Relaxed structures: LaNi2P2

In LaNi2P2, every Ni atom was replaced by Fe, Co or Ru. Each began in the structure of LaNi2P2, and the atoms and the lattice relaxed within its symmetry.

LaNi2P2 (I4/mmm), relaxed in PBEsol (VASP):
{"group": "I4/mmm", "cell": {"a": 3.961, "c": 9.503}, "sites": [["La", "2a", 0, 0, 0], ["Ni", "4d", 0, 0.5, 0.25], ["P", "4e", 0, 0, 0.3696]]}

LaFe2P2 (I4/mmm), relaxed in PBEsol (VASP):
{"group": "I4/mmm", "cell": {"a": 3.785, "c": 10.666}, "sites": [["Fe", "4d", 0, 0.5, 0.25], ["La", "2a", 0, 0, 0], ["P", "4e", 0, 0, 0.3517]]}

LaCo2P2 (I4/mmm), spin-polarized, relaxed in PBEsol (VASP):
{"group": "I4/mmm", "cell": {"a": 3.726, "c": 11.072}, "sites": [["Co", "4d", 0, 0.5, 0.25], ["La", "2a", 0, 0, 0], ["P", "4e", 0, 0, 0.3541]]}

LaRu2P2 (I4/mmm), relaxed in PBEsol (VASP):
{"group": "I4/mmm", "cell": {"a": 4.016, "c": 10.572}, "sites": [["La", "2a", 0, 0, 0], ["P", "4e", 0, 0, 0.3594], ["Ru", "4d", 0, 0.5, 0.25]]}

LaRu2P2 (I4/mmm), held on the lattice of LaNi2P2, relaxed in PBEsol (VASP):
{"group": "I4/mmm", "cell": {"a": 3.961, "c": 9.503}, "sites": [["La", "2a", 0, 0, 0], ["P", "4e", 0, 0, 0.3743], ["Ru", "4d", 0, 0.5, 0.25]]}
